Computed properties of BaZnSn (C2/m)

This crystal was built from BaZnIn (C2/m) by replacing In by Sn.

The geometry is from PBEsol (our DFT code, 420 eV cutoff) under symmetry constraints. Values from the hybrid HSE06 (our DFT code) follow a separate relaxation.

Computing times, on virtual CPUs of a shared AMD EPYC server
Method | k-points | One run
PBEsol (our DFT code) | 9×9×7 | 1.7 min on 1 CPU
OFR2 (VASP) | 9×9×7 | not given
r2SCAN+SOC (our DFT code) | 9×9×7 | 1.9 min on 4 CPUs
HSE06 (our DFT code) | 7×7×6 | 72 s on 6 CPUs
HISS (our DFT code) | 7×7×6 | 76 s on 6 CPUs
One run is the wall time to compute the 6-atom cell from scratch, at fixed geometry with those k-points, plus any analysis of its bands, orbitals and charges, which differs between methods.

The plasma energy is the unscreened one, from the bands' slopes on the Fermi surface, which was sampled on a fine grid of its own, and not on the k-mesh. It is not the plasmon's energy, which is shifted by transitions between bands. Among metals that have been measured, Drude fits to optical data mostly come within 10% of such values for simple and noble metals. They are up to about 40% lower for transition metals and their compounds, and lower still for strongly correlated ones. The mean over directions is a root mean square. The product ρλ of resistivity and mean free path follows from the Fermi surface alone, which was sampled on a fine grid of its own, and not on the k-mesh. It assumes one mean free path λ for all electrons, and gives neither ρ nor λ by itself. The smaller it is, the less resistivity a thin film's or wire's surfaces add. As a guide to real films it is rough: among metals that have been measured, fits to resistivity against thickness match it for some, and are larger for most, at times tenfold. The mean over directions is a harmonic one. HSE06 tends to make a metal's bands too wide and its moments too large, so a GGA is often nearer to measurement.

The crystal is monoclinic (C2/m). Its primitive cell in POSCAR format:
BaZnSn
1.0
5.7417 -2.4873 -0.0743
5.7417 2.4873 -0.0743
-5.7808 0 5.8836
Zn Sn Ba
2 2 2
Direct
0.3507 0.3507 0.2832
0.6493 0.6493 0.7168
0.3331 0.3331 0.9074
0.6669 0.6669 0.0926
0.0558 0.0558 0.3068
0.9442 0.9442 0.6932

Property | PBEsol | HSE06
Formation energy (eV/atom) | −0.510 | −0.523
Volume per atom (Å³) | 27.65 | 29.32
Drude plasma energy (mean over directions), in eV | 2.07 | n/a
Resistivity times mean free path, ρλ (mean over directions), in 10⁻¹⁶ Ω m² | 71.5 | n/a

It has no band gap in PBEsol, and the states at the Fermi level are mainly Sn p and Ba d. It has none in HSE06 or HISS either.

At 0 K, PBEsol finds no imaginary vibration in a supercell of 48 atoms.